Relaxed structures: NbRh

In NbRh, one Nb atom in 16 was replaced by Li, Co or Re. All runs used one cell of 32 atoms, in which the atoms and the lattice relaxed.

NbRh (P4/mmm), relaxed in HSE12:
{"group": "P4/mmm", "cell": {"a": 2.833, "c": 3.823}, "sites": [["Nb", "1a", 0, 0, 0], ["Rh", "1d", 0.5, 0.5, 0.5]]}

Li substituting for Nb in NbRh (P4/mmm), 1 in 16, relaxed in r2SCAN:
{"group": "I4/mmm", "cell": {"a": 8.075, "c": 15.201}, "sites": [["Li", "2a", 0, 0, 0], ["Nb", "2b", 0, 0, 0.5], ["Nb", "4c", 0, 0.5, 0], ["Nb", "4d", 0, 0.5, 0.25], ["Nb", "4e", 0, 0, 0.2483], ["Nb", "8f", 0.25, 0.25, 0.25], ["Nb", "8h", 0.2487, 0.2487, 0], ["Rh", "16n", 0, 0.248, 0.3755], ["Rh", "16n", 0, 0.2484, 0.1216]]}

Li substituting for Nb in NbRh (P4/mmm), 1 in 16, relaxed in PBEsol:
{"group": "I4/mmm", "cell": {"a": 8.012, "c": 15.147}, "sites": [["Li", "2a", 0, 0, 0], ["Nb", "2b", 0, 0, 0.5], ["Nb", "4c", 0, 0.5, 0], ["Nb", "4d", 0, 0.5, 0.25], ["Nb", "4e", 0, 0, 0.2487], ["Nb", "8f", 0.25, 0.25, 0.25], ["Nb", "8h", 0.2488, 0.2488, 0], ["Rh", "16n", 0, 0.2482, 0.3754], ["Rh", "16n", 0, 0.2485, 0.1224]]}

Li substituting for Nb in NbRh (P4/mmm), 1 in 16, relaxed in HSE06:
{"group": "I4/mmm", "cell": {"a": 8.037, "c": 15.119}, "sites": [["Li", "2a", 0, 0, 0], ["Nb", "2b", 0, 0, 0.5], ["Nb", "4c", 0, 0.5, 0], ["Nb", "4d", 0, 0.5, 0.25], ["Nb", "4e", 0, 0, 0.2478], ["Nb", "8f", 0.25, 0.25, 0.25], ["Nb", "8h", 0.2487, 0.2487, 0], ["Rh", "16n", 0, 0.2476, 0.3757], ["Rh", "16n", 0, 0.2484, 0.1203]]}

Li substituting for Nb in NbRh (P4/mmm), 1 in 16, relaxed in HSE12:
{"group": "I4/mmm", "cell": {"a": 8.036, "c": 15.065}, "sites": [["Li", "2a", 0, 0, 0], ["Nb", "2b", 0, 0, 0.5], ["Nb", "4c", 0, 0.5, 0], ["Nb", "4d", 0, 0.5, 0.25], ["Nb", "4e", 0, 0, 0.2476], ["Nb", "8f", 0.25, 0.25, 0.25], ["Nb", "8h", 0.2484, 0.2484, 0], ["Rh", "16n", 0, 0.2474, 0.3761], ["Rh", "16n", 0, 0.2483, 0.1195]]}

Co substituting for Nb in NbRh (P4/mmm), 1 in 16, relaxed in r2SCAN:
{"group": "I4/mmm", "cell": {"a": 8.039, "c": 15.3}, "sites": [["Co", "2a", 0, 0, 0], ["Nb", "2b", 0, 0, 0.5], ["Nb", "4c", 0, 0.5, 0], ["Nb", "4d", 0, 0.5, 0.25], ["Nb", "4e", 0, 0, 0.2573], ["Nb", "8f", 0.25, 0.25, 0.25], ["Nb", "8h", 0.2272, 0.2272, 0], ["Rh", "16n", 0, 0.2441, 0.1256], ["Rh", "16n", 0, 0.2484, 0.3835]]}

Co substituting for Nb in NbRh (P4/mmm), 1 in 16, relaxed in PBEsol:
{"group": "I4/mmm", "cell": {"a": 7.972, "c": 15.251}, "sites": [["Co", "2a", 0, 0, 0], ["Nb", "2b", 0, 0, 0.5], ["Nb", "4c", 0, 0.5, 0], ["Nb", "4d", 0, 0.5, 0.25], ["Nb", "4e", 0, 0, 0.2569], ["Nb", "8f", 0.25, 0.25, 0.25], ["Nb", "8h", 0.2288, 0.2288, 0], ["Rh", "16n", 0, 0.2444, 0.1255], ["Rh", "16n", 0, 0.2488, 0.382]]}

Co substituting for Nb in NbRh (P4/mmm), 1 in 16, relaxed in HSE06:
{"group": "I4/mmm", "cell": {"a": 8.008, "c": 15.204}, "sites": [["Co", "2a", 0, 0, 0], ["Nb", "2b", 0, 0, 0.5], ["Nb", "4c", 0, 0.5, 0], ["Nb", "4d", 0, 0.5, 0.25], ["Nb", "4e", 0, 0, 0.2579], ["Nb", "8f", 0.25, 0.25, 0.25], ["Nb", "8h", 0.2245, 0.2245, 0], ["Rh", "16n", 0, 0.2444, 0.1257], ["Rh", "16n", 0, 0.2476, 0.3852]]}

Co substituting for Nb in NbRh (P4/mmm), 1 in 16, relaxed in HSE12:
{"group": "I4/mmm", "cell": {"a": 8.018, "c": 15.124}, "sites": [["Co", "2a", 0, 0, 0], ["Nb", "2b", 0, 0, 0.5], ["Nb", "4c", 0, 0.5, 0], ["Nb", "4d", 0, 0.5, 0.25], ["Nb", "4e", 0, 0, 0.2588], ["Nb", "8f", 0.25, 0.25, 0.25], ["Nb", "8h", 0.224, 0.224, 0], ["Rh", "16n", 0, 0.2438, 0.1256], ["Rh", "16n", 0, 0.2472, 0.3862]]}

Re substituting for Nb in NbRh (P4/mmm), 1 in 16, relaxed in r2SCAN:
{"group": "I4/mmm", "cell": {"a": 8.05, "c": 15.374}, "sites": [["Nb", "2b", 0, 0, 0.5], ["Nb", "4c", 0, 0.5, 0], ["Nb", "4d", 0, 0.5, 0.25], ["Nb", "4e", 0, 0, 0.2554], ["Nb", "8f", 0.25, 0.25, 0.25], ["Nb", "8h", 0.2326, 0.2326, 0], ["Re", "2a", 0, 0, 0], ["Rh", "16n", 0, 0.2467, 0.1265], ["Rh", "16n", 0, 0.2494, 0.3813]]}

Re substituting for Nb in NbRh (P4/mmm), 1 in 16, relaxed in PBEsol:
{"group": "I4/mmm", "cell": {"a": 7.986, "c": 15.317}, "sites": [["Nb", "2b", 0, 0, 0.5], ["Nb", "4c", 0, 0.5, 0], ["Nb", "4d", 0, 0.5, 0.25], ["Nb", "4e", 0, 0, 0.2548], ["Nb", "8f", 0.25, 0.25, 0.25], ["Nb", "8h", 0.2351, 0.2351, 0], ["Re", "2a", 0, 0, 0], ["Rh", "16n", 0, 0.2468, 0.1261], ["Rh", "16n", 0, 0.2498, 0.3796]]}

Re substituting for Nb in NbRh (P4/mmm), 1 in 16, relaxed in HSE06:
{"group": "I4/mmm", "cell": {"a": 8.02, "c": 15.287}, "sites": [["Nb", "2b", 0, 0, 0.5], ["Nb", "4c", 0, 0.5, 0], ["Nb", "4d", 0, 0.5, 0.25], ["Nb", "4e", 0, 0, 0.256], ["Nb", "8f", 0.25, 0.25, 0.25], ["Nb", "8h", 0.2299, 0.2299, 0], ["Re", "2a", 0, 0, 0], ["Rh", "16n", 0, 0.2469, 0.1267], ["Rh", "16n", 0, 0.2487, 0.3834]]}

Re substituting for Nb in NbRh (P4/mmm), 1 in 16, relaxed in HSE12:
{"group": "I4/mmm", "cell": {"a": 8.017, "c": 15.25}, "sites": [["Nb", "2b", 0, 0, 0.5], ["Nb", "4c", 0, 0.5, 0], ["Nb", "4d", 0, 0.5, 0.25], ["Nb", "4e", 0, 0, 0.2567], ["Nb", "8f", 0.25, 0.25, 0.25], ["Nb", "8h", 0.2289, 0.2289, 0], ["Re", "2a", 0, 0, 0], ["Rh", "16n", 0, 0.2468, 0.1269], ["Rh", "16n", 0, 0.2484, 0.3844]]}
